Relaxed structures: Ti3Cr3C2N4

The amount of Mn in Ti3Cr3C2N4 was varied, by putting it in place of one Cr atom (site 3 of 3) in cells of 36 and 24 atoms. In each cell the atoms and the lattice relaxed.

Mn substituting for Cr (site 3 of 3) in Ti3Cr3C2N4 (P3m1), 11.1% Mn, spin-polarized, relaxed in LDA (VASP):
{"group": "P31m", "cell": {"a": 5.067, "c": 13.958}, "sites": [["C", "1a", 0, 0, 0.4097], ["C", "2b", "1/3", "2/3", 0.4113], ["C", "3c", 0, 0.6682, 0.745], ["Cr", "2b", "1/3", "2/3", 0.671], ["Cr", "3c", 0, 0.3362, 0.3365], ["Cr", "3c", 0, 0.6664, 0.0041], ["Mn", "1a", 0, 0, 0.6729], ["N", "1a", 0, 0, 0.9215], ["N", "2b", "1/3", "2/3", 0.9213], ["N", "3c", 0, 0.3318, 0.5849], ["N", "3c", 0, 0.3333, 0.0795], ["N", "3c", 0, 0.6666, 0.248], ["Ti", "1a", 0, 0, 0.1644], ["Ti", "2b", "1/3", "2/3", 0.1648], ["Ti", "3c", 0, 0.3334, 0.8335], ["Ti", "3c", 0, 0.6677, 0.4999]]}
